Relaxed structures: Gd2O3

In Gd2O3, one Gd atom in 16 (site 2 of 2) was replaced by V or Er. All runs used one cell of 40 atoms, in which the atoms and the lattice relaxed.

V substituting for Gd (site 2 of 2) in Gd2O3 (Ia-3), 1 in 16, spin-polarized, relaxed in PBEsol:
{"group": "C2", "cell": {"a": 15.01, "b": 10.617, "c": 10.637, "beta": 134.79}, "sites": [["Gd", "2a", 0, 0.2196, 0], ["Gd", "2a", 0, 0.7183, 0], ["Gd", "2b", 0, 0.7808, 0.5], ["Gd", "4c", 0.0005, 0.4963, 0.7468], ["Gd", "4c", 0.0043, 0.005, 0.7502], ["Gd", "4c", 0.2165, 0.2527, 0.4697], ["Gd", "4c", 0.2215, 0.749, 0.9738], ["Gd", "4c", 0.2469, 0.0044, 0.7153], ["Gd", "4c", 0.2475, 0.4968, 0.775], ["O", "4c", 0.0898, 0.1422, 0.4914], ["O", "4c", 0.1006, 0.8719, 0.9904], ["O", "4c", 0.1008, 0.628, 0.7101], ["O", "4c", 0.1011, 0.3716, 0.2102], ["O", "4c", 0.1197, 0.3437, 0.755], ["O", "4c", 0.1282, 0.864, 0.4767], ["O", "4c", 0.1295, 0.6407, 0.2816], ["O", "4c", 0.1301, 0.1409, 0.9828], ["O", "4c", 0.1338, 0.3985, 0.5166], ["O", "4c", 0.1405, 0.5975, 0.0188], ["O", "4c", 0.1418, 0.0982, 0.2672], ["O", "4c", 0.1437, 0.8987, 0.7647], ["V", "2b", 0, 0.2812, 0.5]]}

V substituting for Gd (site 2 of 2) in Gd2O3 (Ia-3), 1 in 16, spin-polarized, relaxed in r2SCAN:
{"group": "C2", "cell": {"a": 15.13, "b": 10.696, "c": 10.717, "beta": 134.81}, "sites": [["Gd", "2a", 0, 0.2195, 0], ["Gd", "2a", 0, 0.7183, 0], ["Gd", "2b", 0, 0.7808, 0.5], ["Gd", "4c", 0.0004, 0.4962, 0.7467], ["Gd", "4c", 0.0042, 0.005, 0.7503], ["Gd", "4c", 0.2167, 0.2527, 0.4698], ["Gd", "4c", 0.2215, 0.7489, 0.9739], ["Gd", "4c", 0.2472, 0.0042, 0.7156], ["Gd", "4c", 0.2474, 0.4968, 0.7748], ["O", "4c", 0.0902, 0.1422, 0.4916], ["O", "4c", 0.1004, 0.6281, 0.7096], ["O", "4c", 0.1005, 0.8718, 0.9906], ["O", "4c", 0.1006, 0.3714, 0.2095], ["O", "4c", 0.1197, 0.3441, 0.7552], ["O", "4c", 0.1282, 0.8638, 0.4766], ["O", "4c", 0.1296, 0.6409, 0.2819], ["O", "4c", 0.1301, 0.1413, 0.9823], ["O", "4c", 0.1342, 0.3988, 0.5168], ["O", "4c", 0.1407, 0.5972, 0.019], ["O", "4c", 0.142, 0.0978, 0.2675], ["O", "4c", 0.1439, 0.8992, 0.765], ["V", "2b", 0, 0.2802, 0.5]]}

V substituting for Gd (site 2 of 2) in Gd2O3 (Ia-3), 1 in 16, spin-polarized, relaxed in HSE06:
{"group": "C2", "cell": {"a": 15.13, "b": 10.7, "c": 10.717, "beta": 134.8}, "sites": [["Gd", "2a", 0, 0.2192, 0], ["Gd", "2a", 0, 0.718, 0], ["Gd", "2b", 0, 0.7811, 0.5], ["Gd", "4c", 0.0003, 0.4963, 0.7464], ["Gd", "4c", 0.0042, 0.0048, 0.7505], ["Gd", "4c", 0.2162, 0.2527, 0.4695], ["Gd", "4c", 0.2213, 0.7487, 0.9737], ["Gd", "4c", 0.2473, 0.4968, 0.7749], ["Gd", "4c", 0.2473, 0.004, 0.7156], ["O", "4c", 0.0904, 0.1424, 0.4917], ["O", "4c", 0.1005, 0.6282, 0.7097], ["O", "4c", 0.1006, 0.3712, 0.2097], ["O", "4c", 0.1007, 0.8716, 0.9908], ["O", "4c", 0.1197, 0.3445, 0.7552], ["O", "4c", 0.1284, 0.864, 0.4769], ["O", "4c", 0.1299, 0.6408, 0.282], ["O", "4c", 0.1301, 0.1412, 0.9823], ["O", "4c", 0.1339, 0.3989, 0.5168], ["O", "4c", 0.1405, 0.5973, 0.0189], ["O", "4c", 0.1419, 0.0979, 0.2673], ["O", "4c", 0.1437, 0.8992, 0.7648], ["V", "2b", 0, 0.2803, 0.5]]}

Er substituting for Gd (site 2 of 2) in Gd2O3 (Ia-3), 1 in 16, spin-polarized, relaxed in PBEsol:
{"group": "C2", "cell": {"a": 15.129, "b": 10.702, "c": 10.706, "beta": 134.95}, "sites": [["Er", "2b", 0, 0.2819, 0.5], ["Gd", "2a", 0, 0.2187, 0], ["Gd", "2a", 0, 0.7184, 0], ["Gd", "2b", 0, 0.7814, 0.5], ["Gd", "4c", 0.0003, 0.4993, 0.7497], ["Gd", "4c", 0.0008, 0.0009, 0.75], ["Gd", "4c", 0.218, 0.2504, 0.4687], ["Gd", "4c", 0.219, 0.7498, 0.9693], ["Gd", "4c", 0.2494, 0.0008, 0.7179], ["Gd", "4c", 0.2495, 0.4993, 0.7805], ["O", "4c", 0.0977, 0.1317, 0.4903], ["O", "4c", 0.0997, 0.871, 0.99], ["O", "4c", 0.0998, 0.6291, 0.7092], ["O", "4c", 0.0999, 0.3708, 0.2093], ["O", "4c", 0.1279, 0.3573, 0.7763], ["O", "4c", 0.1291, 0.8605, 0.4785], ["O", "4c", 0.1294, 0.6406, 0.2801], ["O", "4c", 0.1294, 0.1405, 0.9797], ["O", "4c", 0.1383, 0.3993, 0.519], ["O", "4c", 0.1405, 0.5992, 0.0196], ["O", "4c", 0.141, 0.9001, 0.7617], ["O", "4c", 0.141, 0.0992, 0.2627]]}

Er substituting for Gd (site 2 of 2) in Gd2O3 (Ia-3), 1 in 16, spin-polarized, relaxed in r2SCAN:
{"group": "C2", "cell": {"a": 15.24, "b": 10.781, "c": 10.784, "beta": 134.94}, "sites": [["Er", "2b", 0, 0.2821, 0.5], ["Gd", "2a", 0, 0.2188, 0], ["Gd", "2a", 0, 0.7185, 0], ["Gd", "2b", 0, 0.7813, 0.5], ["Gd", "4c", 0.0003, 0.4993, 0.7496], ["Gd", "4c", 0.0008, 0.001, 0.75], ["Gd", "4c", 0.218, 0.2505, 0.4688], ["Gd", "4c", 0.2191, 0.7498, 0.9695], ["Gd", "4c", 0.2493, 0.0009, 0.7178], ["Gd", "4c", 0.2495, 0.4993, 0.7803], ["O", "4c", 0.0973, 0.1319, 0.4903], ["O", "4c", 0.0994, 0.8709, 0.99], ["O", "4c", 0.0995, 0.629, 0.7086], ["O", "4c", 0.0996, 0.3708, 0.2088], ["O", "4c", 0.1278, 0.3567, 0.7761], ["O", "4c", 0.1292, 0.8602, 0.4782], ["O", "4c", 0.1294, 0.1408, 0.9794], ["O", "4c", 0.1294, 0.6408, 0.2805], ["O", "4c", 0.1384, 0.3996, 0.5193], ["O", "4c", 0.1408, 0.5988, 0.0198], ["O", "4c", 0.1413, 0.099, 0.2631], ["O", "4c", 0.1413, 0.9004, 0.762]]}
